Relaxed structures: LiCu2Si

In LiCu2Si, one Cu atom in 16 was replaced by Fe, Ag or Cd. All runs used one cell of 32 atoms, in which the atoms and the lattice relaxed.

LiCu2Si (Fm-3m), relaxed in r2SCAN+rVV10:
{"group": "Fm-3m", "cell": {"a": 5.684}, "sites": [["Cu", "8c", 0.25, 0.25, 0.25], ["Li", "4a", 0, 0, 0], ["Si", "4b", 0, 0, 0.5]]}

LiCu2Si (Fm-3m), relaxed in HSE06:
{"group": "Fm-3m", "cell": {"a": 5.755}, "sites": [["Cu", "8c", 0.25, 0.25, 0.25], ["Li", "4a", 0, 0, 0], ["Si", "4b", 0, 0, 0.5]]}

Fe substituting for Cu in LiCu2Si (Fm-3m), 1 in 16, spin-polarized, relaxed in r2SCAN:
{"group": "F-43m", "cell": {"a": 11.398}, "sites": [["Cu", "4b", 0, 0, 0.5], ["Cu", "4c", 0.25, 0.25, 0.25], ["Cu", "4d", 0.25, 0.25, 0.75], ["Cu", "24f", 0, 0, 0.2496], ["Cu", "24g", 0.0008, 0.25, 0.75], ["Fe", "4a", 0, 0, 0], ["Li", "16e", 0.1245, 0.1245, 0.6245], ["Li", "16e", 0.1268, 0.1268, 0.1268], ["Si", "16e", 0.1221, 0.1221, 0.8779], ["Si", "16e", 0.1248, 0.1248, 0.3752]]}

Fe substituting for Cu in LiCu2Si (Fm-3m), 1 in 16, spin-polarized, relaxed in PBEsol:
{"group": "F-43m", "cell": {"a": 11.336}, "sites": [["Cu", "4b", 0, 0, 0.5], ["Cu", "4c", 0.25, 0.25, 0.25], ["Cu", "4d", 0.25, 0.25, 0.75], ["Cu", "24f", 0, 0, 0.2489], ["Cu", "24g", 0.0012, 0.25, 0.75], ["Fe", "4a", 0, 0, 0], ["Li", "16e", 0.1244, 0.1244, 0.6244], ["Li", "16e", 0.1265, 0.1265, 0.1265], ["Si", "16e", 0.121, 0.121, 0.879], ["Si", "16e", 0.125, 0.125, 0.375]]}

Fe substituting for Cu in LiCu2Si (Fm-3m), 1 in 16, spin-polarized, relaxed in r2SCAN+rVV10:
{"group": "F-43m", "cell": {"a": 11.361}, "sites": [["Cu", "4b", 0, 0, 0.5], ["Cu", "4c", 0.25, 0.25, 0.25], ["Cu", "4d", 0.25, 0.25, 0.75], ["Cu", "24f", 0, 0, 0.2496], ["Cu", "24g", 0.0008, 0.25, 0.75], ["Fe", "4a", 0, 0, 0], ["Li", "16e", 0.1245, 0.1245, 0.6245], ["Li", "16e", 0.1267, 0.1267, 0.1267], ["Si", "16e", 0.1221, 0.1221, 0.8779], ["Si", "16e", 0.1248, 0.1248, 0.3752]]}

Fe substituting for Cu in LiCu2Si (Fm-3m), 1 in 16, spin-polarized, relaxed in HSE06:
{"group": "F-43m", "cell": {"a": 11.52}, "sites": [["Cu", "4b", 0, 0, 0.5], ["Cu", "4c", 0.25, 0.25, 0.25], ["Cu", "4d", 0.25, 0.25, 0.75], ["Cu", "24f", 0, 0, 0.25], ["Cu", "24g", 0.0005, 0.25, 0.75], ["Fe", "4a", 0, 0, 0], ["Li", "16e", 0.1244, 0.1244, 0.6244], ["Li", "16e", 0.1273, 0.1273, 0.1273], ["Si", "16e", 0.1224, 0.1224, 0.8776], ["Si", "16e", 0.1246, 0.1246, 0.3754]]}

Ag substituting for Cu in LiCu2Si (Fm-3m), 1 in 16, relaxed in r2SCAN:
{"group": "F-43m", "cell": {"a": 11.478}, "sites": [["Ag", "4a", 0, 0, 0], ["Cu", "4b", 0, 0, 0.5], ["Cu", "4c", 0.25, 0.25, 0.25], ["Cu", "4d", 0.25, 0.25, 0.75], ["Cu", "24f", 0, 0, 0.2515], ["Cu", "24g", 0.0001, 0.25, 0.25], ["Li", "16e", 0.125, 0.125, 0.625], ["Li", "16e", 0.1274, 0.1274, 0.1274], ["Si", "16e", 0.125, 0.125, 0.375], ["Si", "16e", 0.129, 0.129, 0.871]]}

Ag substituting for Cu in LiCu2Si (Fm-3m), 1 in 16, relaxed in PBEsol:
{"group": "F-43m", "cell": {"a": 11.432}, "sites": [["Ag", "4a", 0, 0, 0], ["Cu", "4b", 0, 0, 0.5], ["Cu", "4c", 0.25, 0.25, 0.25], ["Cu", "4d", 0.25, 0.25, 0.75], ["Cu", "24f", 0, 0, 0.2513], ["Cu", "24g", 0.0002, 0.25, 0.25], ["Li", "16e", 0.125, 0.125, 0.625], ["Li", "16e", 0.1274, 0.1274, 0.1274], ["Si", "16e", 0.125, 0.125, 0.375], ["Si", "16e", 0.1288, 0.1288, 0.8712]]}

Ag substituting for Cu in LiCu2Si (Fm-3m), 1 in 16, relaxed in r2SCAN+rVV10:
{"group": "F-43m", "cell": {"a": 11.441}, "sites": [["Ag", "4a", 0, 0, 0], ["Cu", "4b", 0, 0, 0.5], ["Cu", "4c", 0.25, 0.25, 0.25], ["Cu", "4d", 0.25, 0.25, 0.75], ["Cu", "24f", 0, 0, 0.2514], ["Cu", "24g", 0.0002, 0.25, 0.25], ["Li", "16e", 0.125, 0.125, 0.625], ["Li", "16e", 0.1274, 0.1274, 0.1274], ["Si", "16e", 0.125, 0.125, 0.375], ["Si", "16e", 0.129, 0.129, 0.871]]}

Ag substituting for Cu in LiCu2Si (Fm-3m), 1 in 16, relaxed in HSE06:
{"group": "F-43m", "cell": {"a": 11.581}, "sites": [["Ag", "4a", 0, 0, 0], ["Cu", "4b", 0, 0, 0.5], ["Cu", "4c", 0.25, 0.25, 0.25], ["Cu", "4d", 0.25, 0.25, 0.75], ["Cu", "24f", 0, 0, 0.2513], ["Cu", "24g", 0, 0.25, 0.25], ["Li", "16e", 0.125, 0.125, 0.625], ["Li", "16e", 0.1274, 0.1274, 0.1274], ["Si", "16e", 0.125, 0.125, 0.375], ["Si", "16e", 0.1287, 0.1287, 0.8713]]}

Cd substituting for Cu in LiCu2Si (Fm-3m), 1 in 16, relaxed in r2SCAN:
{"group": "F-43m", "cell": {"a": 11.521}, "sites": [["Cd", "4a", 0, 0, 0], ["Cu", "4b", 0, 0, 0.5], ["Cu", "4c", 0.25, 0.25, 0.25], ["Cu", "4d", 0.25, 0.25, 0.75], ["Cu", "24f", 0, 0, 0.252], ["Cu", "24g", 0.0004, 0.25, 0.25], ["Li", "16e", 0.1248, 0.1248, 0.6248], ["Li", "16e", 0.1292, 0.1292, 0.1292], ["Si", "16e", 0.125, 0.125, 0.375], ["Si", "16e", 0.1309, 0.1309, 0.8691]]}

Cd substituting for Cu in LiCu2Si (Fm-3m), 1 in 16, relaxed in PBEsol:
{"group": "F-43m", "cell": {"a": 11.474}, "sites": [["Cd", "4a", 0, 0, 0], ["Cu", "4b", 0, 0, 0.5], ["Cu", "4c", 0.25, 0.25, 0.25], ["Cu", "4d", 0.25, 0.25, 0.75], ["Cu", "24f", 0, 0, 0.2518], ["Cu", "24g", 0.0005, 0.25, 0.25], ["Li", "16e", 0.1248, 0.1248, 0.6248], ["Li", "16e", 0.129, 0.129, 0.129], ["Si", "16e", 0.125, 0.125, 0.375], ["Si", "16e", 0.1309, 0.1309, 0.8691]]}

Cd substituting for Cu in LiCu2Si (Fm-3m), 1 in 16, relaxed in r2SCAN+rVV10:
{"group": "F-43m", "cell": {"a": 11.483}, "sites": [["Cd", "4a", 0, 0, 0], ["Cu", "4b", 0, 0, 0.5], ["Cu", "4c", 0.25, 0.25, 0.25], ["Cu", "4d", 0.25, 0.25, 0.75], ["Cu", "24f", 0, 0, 0.2519], ["Cu", "24g", 0.0005, 0.25, 0.25], ["Li", "16e", 0.1248, 0.1248, 0.6248], ["Li", "16e", 0.1292, 0.1292, 0.1292], ["Si", "16e", 0.125, 0.125, 0.375], ["Si", "16e", 0.1309, 0.1309, 0.8691]]}

Cd substituting for Cu in LiCu2Si (Fm-3m), 1 in 16, relaxed in HSE06:
{"group": "F-43m", "cell": {"a": 11.627}, "sites": [["Cd", "4a", 0, 0, 0], ["Cu", "4b", 0, 0, 0.5], ["Cu", "4c", 0.25, 0.25, 0.25], ["Cu", "4d", 0.25, 0.25, 0.75], ["Cu", "24f", 0, 0, 0.2519], ["Cu", "24g", 0.0003, 0.25, 0.25], ["Li", "16e", 0.1249, 0.1249, 0.6249], ["Li", "16e", 0.1294, 0.1294, 0.1294], ["Si", "16e", 0.1251, 0.1251, 0.3749], ["Si", "16e", 0.1307, 0.1307, 0.8693]]}
